Monoclinic MgHg3Se4 from first principles

This crystal was derived from MgCd3Se4 (C2/m; itself made from CdSe by substitution) by replacing Cd by Hg.

VASP relaxed the cell in HSE06, with PBE PAW potentials (Mg, Se, Hg), a 450 eV cutoff, Gaussian smearing of 0.1 eV, 25% exact exchange screened at 0.2 1/Å, and energies, forces and stresses corrected to twice the k-points along each axis by r2SCAN's change. A copy was also relaxed with r2SCAN (VASP) and the machine-learned potential PET-MAD-S 1.6.

Computing times, on virtual CPUs of a shared Intel Xeon server
Method | k-points | One run
HSE06 (VASP) | 3×3×2 | 6.5 min on 12 CPUs
r2SCAN (VASP) | 10×10×5 | 5.3 min on 16 CPUs
PET-MAD-S 1.6 | n/a | under 1 s on 1 CPU
One run is the wall time to compute the 8-atom cell from scratch, at fixed geometry with those k-points, plus any analysis of its bands, orbitals and charges, which differs between methods. Semilocal runs correct the energies, forces and stresses of HSE06 (VASP) for a coarse k-mesh, and a single run's time leaves them out.

A machine-learned potential finds that this structure, once disturbed, distorts and gains at least 69 meV per atom. Spin-orbit coupling is left out of the properties listed below, though the crystal holds Hg. The HSE06 k-mesh is coarse, which can put its gap about 0.1 eV off.

The crystal is monoclinic (C2/m). Its primitive cell in POSCAR format:
MgHg3Se4
1.0
6.9574 -2.0362 0.0337
6.9574 2.0362 0.0337
-1.2256 0 6.971
Mg Se Hg
1 4 3
Direct
0.5 0.5 0.5
0.0982 0.0982 0.3298
0.6446 0.6446 0.8067
0.9018 0.9018 0.6702
0.3554 0.3554 0.1933
0 0 0
0.7358 0.7358 0.2267
0.2642 0.2642 0.7733

Property | Method and value
Band gap (eV) | HSE06 gives 0.77, r2SCAN gives 0.37
Formation energy (eV/atom) | HSE06 gives −0.433, r2SCAN gives −0.434, PET-MAD-S 1.6 gives −0.444
Volume per atom (Å³) | HSE06 gives 24.71, r2SCAN gives 24.57, PET-MAD-S 1.6 gives 24.77
Harmonic-mean electron mass (m_e) | r2SCAN gives 0.411

In HSE06 the conduction edge is mainly Se p, Se s and Hg s. PBEsol in the program VASP disagrees on the band gap, giving 0.00 eV.

At 0 K, PET-MAD-S 1.6 finds it unstable, with imaginary vibration at the zone centre (down to 41i cm⁻¹).